Computed properties of BaTaIr6Si4 (P6/mmm)

This crystal was derived from BaZrIr6Si4 (P6/mmm; itself made from LaRu3Si2 by substitution) by replacing Zr by Ti, then replacing Ti by Sc, then replacing Sc by Ta.

Method
We optimised the atoms and lattice with plane-wave PBEsol in VASP, keeping the symmetry. For comparison we relaxed it with the machine-learned potential PET-OMat-S.

Computing times, on virtual CPUs of a shared server
Method | k-points | One run
PBEsol (VASP) | 7×7×5 | not given
r2SCAN (Quantum ESPRESSO) | 7×7×5 | 21 min on 2 CPUs
PET-OMat-S | n/a | under 1 s on 1 CPU
One run is the wall time to compute the 12-atom cell from scratch, at fixed geometry with those k-points, plus any analysis of its bands, orbitals and charges, which differs between methods.

A machine-learned potential finds that this structure, once disturbed, distorts and gains at least 108 meV per atom. The density of states is a broadened average over interpolated bands, and can be 20% or more from the value at the Fermi level itself.

Structure
data_BaTaIr6Si4
_symmetry_space_group_name_H-M 'P6/mmm'
_symmetry_Int_Tables_number 191
_cell_length_a 5.497
_cell_length_b 5.497
_cell_length_c 7.404
_cell_angle_alpha 90
_cell_angle_beta 90
_cell_angle_gamma 120
loop_
_atom_site_label
_atom_site_fract_x
_atom_site_fract_y
_atom_site_fract_z
Si1 0.3333 0.6667 0
Si2 0.3333 0.6667 0.5
Ta1 0 0 0
Ba1 0 0 0.5
Ir1 0 0.5 0.2399

Properties
Formation energy (eV/atom): PBEsol gives −0.391, PET-OMat-S gives −0.387
Volume per atom (Å³): PBEsol gives 16.14, PET-OMat-S gives 16.60
Density of states within 0.4 eV of E_F (states/eV per atom): PBEsol gives 0.56

It has no band gap in PBEsol, and the states at the Fermi level are mainly Ir d and Ta d.

Stability
At 0 K, PET-OMat-S finds it unstable, with imaginary vibration at the zone centre (down to 98i cm⁻¹).